Trigonal K2ZrF6 from first principles

K2ZrF6 was derived from Na2ZrF6 (P-31m) by replacing Na by Li, then replacing Li by K.

How was it computed?
We optimised the atoms and lattice with plane-wave r2SCAN in our DFT code, keeping the symmetry. We then ran G0W0@r2SCAN (VASP) on the result. For comparison we relaxed it with PBEsol (our DFT code).

Computing times, on virtual CPUs of a shared AMD EPYC server
Method | k-points | One run
r2SCAN (our DFT code) | 5×5×4 | 22 s on 1 CPU
PBEsol (our DFT code) | 5×5×4 | 17 s on 1 CPU
r2SCAN+D3(BJ)-ATM (our DFT code) | 5×5×4 | 13 s on 1 CPU
HSE06 (our DFT code) | 3×3×3 | 32 s on 1 CPU
G0W0@r2SCAN (VASP) | 3×3×3 | not given
G0W0+BSE (VASP) | 4×4×3 | not given
One run is the wall time to compute the 9-atom cell from scratch, at fixed geometry with those k-points, plus any analysis of its bands, orbitals and charges, which differs between methods. Semilocal runs correct the energies, forces and stresses of HSE06 (our DFT code) for a coarse k-mesh, and a single run's time leaves them out. The time of a method with +BSE in its name includes its semilocal bands and screening, but not the run whose gap it borrows.

The G0W0@r2SCAN gap is rough, as its basis and k-mesh aren't fully converged.

Where are the atoms?
The crystal is trigonal (P-31m). Its primitive cell in fractional coordinates:
a, b, c = 6.157, 6.157, 4.976 Å; α, β, γ = 90°, 90°, 120°
F 0.2709 0 0.2706
F 0.7291 0 0.7294
F 0 0.2709 0.2706
F 0 0.7291 0.7294
F 0.7291 0.7291 0.2706
F 0.2709 0.2709 0.7294
K 0.3333 0.6667 0
K 0.6667 0.3333 0
Zr 0 0 0.5

What does the calculation predict?
Property | r2SCAN | G0W0@r2SCAN | PBEsol
Band gap (eV) | 7.78 | 11.20 | 7.13
Formation energy (eV/atom) | −3.651 | n/a | −3.402
Volume per atom (Å³) | 18.15 | n/a | 18.12
Mean static permittivity | 5.7 | n/a | 6.1
Bulk modulus (GPa) | n/a | n/a | 31

In r2SCAN the gap is nearly direct; the valence edge is mainly F p; the conduction edge is mainly Zr d. Excitons were added by the Bethe-Salpeter equation (G0W0+BSE, in VASP), on r2SCAN bands moved rigidly to the gap of G0W0@r2SCAN. In tests, such excitons' binding energies lay 10 to 90% above those of published calculations. The ions are held still. In a polar crystal their screening weakens the real binding, at times severalfold if it is well under 1 eV. The equation's k-mesh and limited bands can put its refractive index 5% off, or 10% near the absorption edge. Too narrow a borrowed gap puts the excitons too low by as much, and an index too high. In G0W0+BSE, the lowest direct exciton's binding energy is 4.07 eV, the lowest bright exciton's energy is 7.61 eV and the mean refractive index at 589 nm is 1.42. The binding energy counts from the smallest direct gap, and that exciton is dark or weak.

What has been measured?
A sample of this composition has been made, with a cell that fits C2/c (Smrcok et al., 2016).

What is known of its stability?
At 0 K, r2SCAN finds it unstable, with imaginary vibration at the zone centre (down to 38i cm⁻¹), though local-orbital PBEsol in the program SIESTA finds no imaginary vibration at the zone centre.